Crystal record: CrFeSi2 (Fm-3m)

This crystal was built from MnFeSi2 (Fm-3m) by replacing Mn by Cr.

The geometry is from PBEsol (VASP, 500 eV cutoff) under symmetry constraints. Values from the machine-learned potential PET-OMat-S and r2SCAN (GPAW) follow a separate relaxation.

Computing times, on virtual CPUs of a shared Intel Xeon server
Method | k-points | One run
PBEsol (VASP) | 12×12×12 | not given
r2SCAN (GPAW) | 12×12×12 | 2.9 min on 8 CPUs
OFR2 (VASP) | 12×12×12 | not given
RPA@PBEsol (VASP) | n/a | not given
PET-OMat-S | n/a | under 1 s on 1 CPU
PBEsol+DMFT (w2dynamics) | 18×18×18 | not given
One run is the wall time to compute the 4-atom cell from scratch, at fixed geometry with those k-points, plus any analysis of its bands, orbitals and charges, which differs between methods. The RPA's time for a cell covers about twenty starts of its program, on the primitive cell and several k-meshes, which count as one run. DMFT's k-points and times are for primitive cells, which can have fewer atoms, and one run covers its bands and all the iterations of its loop.

The density of states is a broadened average over interpolated bands, and can be 20% or more from the value at the Fermi level itself. Bulk CrFeSi2 was computed with parallel spins. At its relaxed geometry under PBEsol, the lower of two antiparallel starts ends within 15 meV per magnetic atom, so the true order is left open. A review of the runs doubts the spin moment per atom and density of states from LDA (FLEUR), as the run may have ended in a false, metastable or unconverged electronic or spin state.

The crystal is cubic (Fm-3m). Its primitive cell in POSCAR format:
CrFeSi2
1.0
0 2.7934 2.7934
2.7934 0 2.7934
2.7934 2.7934 0
Si Cr Fe
2 1 1
Direct
0.25 0.25 0.25
0.75 0.75 0.75
0 0 0
0.5 0.5 0.5

Formation energy (eV/atom): PBEsol gives −0.338, PET-OMat-S gives −0.229, r2SCAN gives −0.016
Spin moment per atom (μB): PBEsol gives 0.35, r2SCAN gives 0.45
Volume per atom (Å³): PBEsol gives 10.90, PET-OMat-S gives 11.27, r2SCAN gives 11.11
Bulk modulus (GPa): PBEsol gives 213, PET-OMat-S gives 186
Density of states at E_F (states/eV per atom): PBEsol gives 1.16, r2SCAN gives 0.96
Shear modulus (GPa): PBEsol gives 53, PET-OMat-S gives 51

It has no band gap in PBEsol, and the states at the Fermi level are mainly Cr d and Fe d. In GPAW, PBEsol gives a shear modulus of 46 GPa. All-electron LDA in the program FLEUR disagrees on the spin moment per atom, giving 0.00 μB. The hybrid HSE06 in the program VASP has no result, as it failed a test of convergence. Dynamical mean-field theory (PBEsol+DMFT in w2dynamics; U = 4.5 eV and J = 0.7 eV on Cr d; U = 6.6 eV and J = 0.82 eV on Fe d) describes the paramagnet at 600 K. Such results depend on U and J. The paramagnet is a Fermi liquid. It has a mass enhancement of 1.6 and unscreened d moments of up to 0.7 μB.

At 0 K, PBEsol finds no imaginary vibration at the zone centre. The RPA's numerical error is about 5 meV per atom in a crystal with a clear gap and 15 in one without (40 in a magnetic metal), or at times three times that, so it doesn't resolve smaller differences. Its formation energies count from magnetic elements whose own energies can be 0.1 to 0.2 eV per atom off. In RPA@PBEsol (VASP), at the PBEsol geometry and so with some strain energy, this crystal's formation energy from the elements is −0.084 eV/atom.